Mn3Ni (Pm-3n)

This crystal was derived from Cr3Ni (Pm-3n) by replacing Cr by Mn.

How was it computed?
The geometry is from PBEsol (Quantum ESPRESSO, 50 Ry cutoff) under symmetry constraints. Values from the machine-learned potential PET-OMat-S and r2SCAN (VASP) follow a separate relaxation.

Computing times, on virtual CPUs of a shared Intel Xeon server
Method | k-points | One run
PBEsol (Quantum ESPRESSO) | 9×9×9 | 3.7 min on 4 CPUs
r2SCAN (VASP) | 9×9×9 | not given
TM (VASP) | 9×9×9 | not given
RPA@r2SCAN (VASP) | n/a | not given
PET-OMat-S | n/a | under 1 s on 1 CPU
One run is the wall time to compute the 8-atom cell from scratch, at fixed geometry with those k-points, plus any analysis of its bands, orbitals and charges, which differs between methods. The RPA's time for a cell covers about twenty starts of its program, on the primitive cell and several k-meshes, which count as one run.

The properties listed below are for a state with no moment on Mn or Ni. The formation energy's elemental references include antiferromagnetic fcc Mn. The density of states is a broadened average over interpolated bands, and can be 20% or more from the value at the Fermi level itself.

Where are the atoms?
data_Mn3Ni
_symmetry_space_group_name_H-M 'Pm-3n'
_symmetry_Int_Tables_number 223
_cell_length_a 4.356
_cell_length_b 4.356
_cell_length_c 4.356
_cell_angle_alpha 90
_cell_angle_beta 90
_cell_angle_gamma 90
loop_
_atom_site_label
_atom_site_fract_x
_atom_site_fract_y
_atom_site_fract_z
Mn1 0 0.5 0.25
Ni1 0 0 0

What is known of its stability?
At 0 K, PET-OMat-S finds no imaginary vibration in a supercell of 64 atoms. The RPA's numerical error is about 5 meV per atom in a crystal with a clear gap and 15 in one without, or at times three times that, so it doesn't resolve smaller differences. Its formation energies count from magnetic elements whose own energies can be 0.1 to 0.2 eV per atom off. In RPA@r2SCAN (VASP), at the PBEsol geometry and so with some strain energy, this crystal's formation energy from the elements is 0.065 eV/atom.

What does the calculation predict?
Property | Method and value
Formation energy (eV/atom) | PBEsol gives 0.012, PET-OMat-S gives 0.005, r2SCAN gives 0.414
Volume per atom (Å³) | PBEsol gives 10.33, PET-OMat-S gives 10.84, r2SCAN gives 10.43
Bulk modulus (GPa) | PET-OMat-S gives 122
Density of states at E_F (states/eV per atom) | PBEsol gives 1.34, r2SCAN gives 1.22

It has no band gap in PBEsol, and the states at the Fermi level are mainly Mn d. The force field MEAM disagrees on the volume per atom, giving 12.28 Å³.